Relaxed structures: HfTiNO

The amount of F in HfTiNO was varied, by putting it in place of one O atom in cells of 28 and 16 atoms. In each cell the atoms and the lattice relaxed.

F substituting for O in HfTiNO (R3m), 14.3% F, relaxed in PBEsol (Quantum ESPRESSO):
{"group": "R3", "cell": {"a": 8.231, "c": 15.256}, "sites": [["F", "3a", 0, 0, 0.0358], ["Hf", "3a", 0, 0, 0.7936], ["Hf", "9b", 0.0506, 0.8103, 0.4584], ["Hf", "9b", 0.1332, 0.4156, 0.7942], ["N", "3a", 0, 0, 0.5381], ["N", "9b", 0.0521, 0.8157, 0.2025], ["N", "9b", 0.1466, 0.4308, 0.5459], ["O", "9b", 0.048, 0.8076, 0.6998], ["O", "9b", 0.145, 0.4276, 0.0342], ["Ti", "3a", 0, 0, 0.2763], ["Ti", "9b", 0.0521, 0.7951, 0.9402], ["Ti", "9b", 0.1471, 0.4304, 0.2768]]}

F substituting for O in HfTiNO (R3m), 25% F, relaxed in PBEsol (Quantum ESPRESSO):
16
Lattice="-3.2306 1.6793 -5.1553 3.062 1.7679 -5.0224 -0.161 -3.6374 -5.1553" pbc="T T T"
Hf -1.798 -1.019 -12.699
Hf 1.311 -1.005 -12.658
Hf -0.26 1.632 -12.653
N -0.21 -0.095 -11.318
F -0.591 1.441 -9.15
O 1.326 -0.996 -8.966
O -1.648 -0.917 -8.951
Hf -0.094 -0.054 -7.543
N -0.21 -1.884 -6.422
N -1.756 0.768 -6.373
N 1.5 0.86 -6.163
Ti 1.277 -1.025 -5.275
Ti -0.121 -3.541 -5.206
Ti -1.601 -0.978 -5.206
Ti -0.177 1.68 -5.243
O 0.069 0.026 -3.796
